Relaxed structures: TaNi9Sb2

In TaNi9Sb2, one Ta atom in 4 was replaced by Ti, Nb or W. All runs used one cell of 48 atoms, in which the atoms and the lattice relaxed.

TaNi9Sb2 (P4/mmm), relaxed in SOGGA (VASP):
{"group": "P4/mmm", "cell": {"a": 3.649, "c": 10.97}, "sites": [["Ni", "1c", 0.5, 0.5, 0], ["Ni", "2e", 0, 0.5, 0.5], ["Ni", "2h", 0.5, 0.5, 0.3292], ["Ni", "4i", 0, 0.5, 0.1603], ["Sb", "2g", 0, 0, 0.3338], ["Ta", "1a", 0, 0, 0]]}

Ti substituting for Ta in TaNi9Sb2 (P4/mmm), 1 in 4, relaxed in r2SCAN (our DFT code):
{"group": "I4/mmm", "cell": {"a": 7.338, "c": 22.022}, "sites": [["Ni", "8h", 0.2497, 0.2497, 0], ["Ni", "16m", 0.2499, 0.2499, 0.1648], ["Ni", "16n", 0, 0.2486, 0.0793], ["Ni", "16n", 0, 0.2501, 0.4199], ["Ni", "16n", 0, 0.2501, 0.2499], ["Sb", "4e", 0, 0, 0.1663], ["Sb", "4e", 0, 0, 0.3332], ["Sb", "8g", 0, 0.5, 0.1662], ["Ta", "2b", 0, 0, 0.5], ["Ta", "4c", 0, 0.5, 0], ["Ti", "2a", 0, 0, 0]]}

Ti substituting for Ta in TaNi9Sb2 (P4/mmm), 1 in 4, relaxed in PBEsol (our DFT code):
{"group": "I4/mmm", "cell": {"a": 7.313, "c": 21.951}, "sites": [["Ni", "8h", 0.2496, 0.2496, 0], ["Ni", "16m", 0.2499, 0.2499, 0.1647], ["Ni", "16n", 0, 0.2485, 0.0794], ["Ni", "16n", 0, 0.2501, 0.4199], ["Ni", "16n", 0, 0.2501, 0.2499], ["Sb", "4e", 0, 0, 0.1663], ["Sb", "4e", 0, 0, 0.3332], ["Sb", "8g", 0, 0.5, 0.1663], ["Ta", "2b", 0, 0, 0.5], ["Ta", "4c", 0, 0.5, 0], ["Ti", "2a", 0, 0, 0]]}

Ti substituting for Ta in TaNi9Sb2 (P4/mmm), 1 in 4, relaxed in SOGGA (VASP):
{"group": "I4/mmm", "cell": {"a": 7.293, "c": 21.867}, "sites": [["Ni", "8h", 0.2495, 0.2495, 0], ["Ni", "16m", 0.2499, 0.2499, 0.1649], ["Ni", "16n", 0, 0.2484, 0.0796], ["Ni", "16n", 0, 0.2501, 0.4197], ["Ni", "16n", 0, 0.2502, 0.2499], ["Sb", "4e", 0, 0, 0.1663], ["Sb", "4e", 0, 0, 0.3332], ["Sb", "8g", 0, 0.5, 0.1662], ["Ta", "2b", 0, 0, 0.5], ["Ta", "4c", 0, 0.5, 0], ["Ti", "2a", 0, 0, 0]]}

Nb substituting for Ta in TaNi9Sb2 (P4/mmm), 1 in 4, relaxed in r2SCAN (our DFT code):
{"group": "I4/mmm", "cell": {"a": 7.346, "c": 22.09}, "sites": [["Nb", "2a", 0, 0, 0], ["Ni", "8h", 0.2498, 0.2498, 0.5], ["Ni", "16m", 0.2499, 0.2499, 0.3355], ["Ni", "16n", 0, 0.2498, 0.4202], ["Ni", "16n", 0, 0.25, 0.2499], ["Ni", "16n", 0, 0.2504, 0.0798], ["Sb", "4e", 0, 0, 0.1668], ["Sb", "4e", 0, 0, 0.333], ["Sb", "8g", 0, 0.5, 0.1669], ["Ta", "2b", 0, 0, 0.5], ["Ta", "4c", 0, 0.5, 0]]}

Nb substituting for Ta in TaNi9Sb2 (P4/mmm), 1 in 4, relaxed in PBEsol (our DFT code):
{"group": "I4/mmm", "cell": {"a": 7.321, "c": 22.015}, "sites": [["Nb", "2a", 0, 0, 0], ["Ni", "8h", 0.25, 0.25, 0.5], ["Ni", "16m", 0.25, 0.25, 0.3355], ["Ni", "16n", 0, 0.2498, 0.4201], ["Ni", "16n", 0, 0.25, 0.2499], ["Ni", "16n", 0, 0.2502, 0.0799], ["Sb", "4e", 0, 0, 0.1668], ["Sb", "4e", 0, 0, 0.333], ["Sb", "8g", 0, 0.5, 0.1669], ["Ta", "2b", 0, 0, 0.5], ["Ta", "4c", 0, 0.5, 0]]}

Nb substituting for Ta in TaNi9Sb2 (P4/mmm), 1 in 4, relaxed in SOGGA (VASP):
{"group": "I4/mmm", "cell": {"a": 7.3, "c": 21.929}, "sites": [["Nb", "2a", 0, 0, 0], ["Ni", "8h", 0.25, 0.25, 0], ["Ni", "16m", 0.25, 0.25, 0.3353], ["Ni", "16n", 0, 0.2498, 0.4199], ["Ni", "16n", 0, 0.25, 0.2499], ["Ni", "16n", 0, 0.2501, 0.0801], ["Sb", "4e", 0, 0, 0.1668], ["Sb", "4e", 0, 0, 0.333], ["Sb", "8g", 0, 0.5, 0.1668], ["Ta", "2b", 0, 0, 0.5], ["Ta", "4c", 0, 0.5, 0]]}

W substituting for Ta in TaNi9Sb2 (P4/mmm), 1 in 4, relaxed in r2SCAN (our DFT code):
{"group": "I4/mmm", "cell": {"a": 7.333, "c": 22.118}, "sites": [["Ni", "8h", 0.2477, 0.2477, 0], ["Ni", "16m", 0.2497, 0.2497, 0.1638], ["Ni", "16n", 0, 0.2471, 0.0789], ["Ni", "16n", 0, 0.2501, 0.4206], ["Ni", "16n", 0, 0.2506, 0.2501], ["Sb", "4e", 0, 0, 0.1677], ["Sb", "4e", 0, 0, 0.3329], ["Sb", "8g", 0, 0.5, 0.1665], ["Ta", "2b", 0, 0, 0.5], ["Ta", "4c", 0, 0.5, 0], ["W", "2a", 0, 0, 0]]}

W substituting for Ta in TaNi9Sb2 (P4/mmm), 1 in 4, relaxed in PBEsol (our DFT code):
{"group": "I4/mmm", "cell": {"a": 7.31, "c": 22.038}, "sites": [["Ni", "8h", 0.2477, 0.2477, 0], ["Ni", "16m", 0.2497, 0.2497, 0.1639], ["Ni", "16n", 0, 0.2473, 0.0791], ["Ni", "16n", 0, 0.2501, 0.4205], ["Ni", "16n", 0, 0.2506, 0.2501], ["Sb", "4e", 0, 0, 0.1677], ["Sb", "4e", 0, 0, 0.3329], ["Sb", "8g", 0, 0.5, 0.1665], ["Ta", "2b", 0, 0, 0.5], ["Ta", "4c", 0, 0.5, 0], ["W", "2a", 0, 0, 0]]}

W substituting for Ta in TaNi9Sb2 (P4/mmm), 1 in 4, relaxed in SOGGA (VASP):
{"group": "I4/mmm", "cell": {"a": 7.289, "c": 21.949}, "sites": [["Ni", "8h", 0.2478, 0.2478, 0], ["Ni", "16m", 0.2497, 0.2497, 0.1642], ["Ni", "16n", 0, 0.2473, 0.0793], ["Ni", "16n", 0, 0.2501, 0.4202], ["Ni", "16n", 0, 0.2505, 0.2501], ["Sb", "4e", 0, 0, 0.1676], ["Sb", "4e", 0, 0, 0.333], ["Sb", "8g", 0, 0.5, 0.1665], ["Ta", "2b", 0, 0, 0.5], ["Ta", "4c", 0, 0.5, 0], ["W", "2a", 0, 0, 0]]}
